Relaxed structures: Ge2N2O

Biaxial strain was applied to Ge2N2O in the (100) plane. Positive strain is tensile. The atoms and the rest of the lattice relaxed, so that the only stress is the imposed one.

Ge2N2O (Cmc21), -2.4% biaxial strain in the (100) plane, relaxed in PBE (GPAW):
{"group": "Cmc2_1", "cell": {"a": 9.559, "b": 5.709, "c": 5.068}, "sites": [["Ge", "8b", 0.1706, 0.1615, 0.2258], ["N", "8b", 0.1996, 0.1332, 0.8682], ["O", "4a", 0, 0.2623, 0.3194]]}

Ge2N2O (Cmc21), -1.2% biaxial strain in the (100) plane, relaxed in PBE (GPAW):
{"group": "Cmc2_1", "cell": {"a": 9.509, "b": 5.779, "c": 5.131}, "sites": [["Ge", "8b", 0.1725, 0.1581, 0.225], ["N", "8b", 0.2029, 0.1312, 0.8711], ["O", "4a", 0, 0.2546, 0.3151]]}

Ge2N2O (Cmc21), +1.2% biaxial strain in the (100) plane, relaxed in PBE (GPAW):
{"group": "Cmc2_1", "cell": {"a": 9.41, "b": 5.92, "c": 5.255}, "sites": [["Ge", "8b", 0.1766, 0.1517, 0.224], ["N", "8b", 0.2097, 0.1279, 0.8765], ["O", "4a", 0, 0.2391, 0.3064]]}

Ge2N2O (Cmc21), +2.4% biaxial strain in the (100) plane, relaxed in PBE (GPAW):
{"group": "Cmc2_1", "cell": {"a": 9.36, "b": 5.99, "c": 5.318}, "sites": [["Ge", "8b", 0.1787, 0.1488, 0.2238], ["N", "8b", 0.213, 0.1266, 0.8789], ["O", "4a", 0, 0.2317, 0.3019]]}

Ge2N2O (Cmc21), +2.4% biaxial strain in the (100) plane, other dimensions held, relaxed in PBE (GPAW):
{"group": "Cmc2_1", "cell": {"a": 9.459, "b": 5.99, "c": 5.318}, "sites": [["Ge", "8b", 0.1783, 0.1489, 0.2241], ["N", "8b", 0.2148, 0.126, 0.8797], ["O", "4a", 0, 0.2274, 0.2997]]}
